Monoclinic NbPt2Te6 from first principles

NbPt2Te6 was modelled from NbPt2S6 (C2/m; itself made from PtS2 by substitution) by replacing S by Te.

Method
We optimised the atoms and lattice with plane-wave PBE+D3(BJ) in VASP, keeping the symmetry. We then ran r2SCAN (VASP) on the result.

Computing times, on virtual CPUs of a shared server
Method | k-points | One run
PBE+D3(BJ) (VASP) | 9×9×4 | 2.9 min on 4 CPUs
r2SCAN (VASP) | 9×9×4 | 5.8 min on 8 CPUs
One run is the wall time to compute the 9-atom cell from scratch, at fixed geometry with those k-points, plus any analysis of its bands, orbitals and charges, which differs between methods.

A machine-learned potential finds that this structure, once disturbed, distorts and gains at least 85 meV per atom. The density of states is a broadened average over interpolated bands, and can be 20% or more from the value at the Fermi level itself.

Properties
Property | PBE+D3(BJ) | r2SCAN
Formation energy (eV/atom) | −0.261 | n/a
Volume per atom (Å³) | 25.44 | n/a
Density of states at E_F (states/eV per atom) | 0.73 | 0.66

It has no band gap in PBE+D3(BJ), and the states at the Fermi level are mainly Nb d, Te p and Pt d.

Structure
{"space_group": "C2/m (No. 12)", "abc_angstrom": [13.439, 3.887, 8.818], "angles": [90, 96.27, 90], "sites": [["Te", "4i", 0.5266, 0, 0.3132], ["Te", "4i", 0.1917, 0, 0.6422], ["Te", "4i", 0.1492, 0, 0.0135], ["Nb", "2b", 0, 0.5, 0], ["Pt", "4i", 0.171, 0, 0.3321]]}